Relaxed structures: W3Mo2

In W3Mo2, every Mo atom was replaced by Ti, Nb, Ta or Re. Each began in the structure of W3Mo2, and the atoms and the lattice relaxed within its symmetry.

W3Ti2 (Fmmm), relaxed in PBE (VASP):
{"group": "Fmmm", "cell": {"a": 3.174, "b": 4.548, "c": 22.795}, "sites": [["Ti", "8i", 0, 0, 0.1956], ["W", "4a", 0, 0, 0], ["W", "8i", 0, 0, 0.4022]]}

W3Nb2 (Fmmm), relaxed in PBE (VASP):
{"group": "Fmmm", "cell": {"a": 3.215, "b": 4.551, "c": 22.989}, "sites": [["Nb", "8i", 0, 0, 0.197], ["W", "4a", 0, 0, 0], ["W", "8i", 0, 0, 0.4036]]}

W3Ta2 (Fmmm), relaxed in PBE (VASP):
{"group": "Fmmm", "cell": {"a": 3.215, "b": 4.605, "c": 22.83}, "sites": [["Ta", "8i", 0, 0, 0.1971], ["W", "4a", 0, 0, 0], ["W", "8i", 0, 0, 0.4034]]}

W3Nb2 (Fmmm), held on the lattice of W3Mo2, relaxed in PBE (VASP):
{"group": "Fmmm", "cell": {"a": 3.175, "b": 4.495, "c": 22.462}, "sites": [["Nb", "8i", 0, 0, 0.1977], ["W", "4a", 0, 0, 0], ["W", "8i", 0, 0, 0.4028]]}
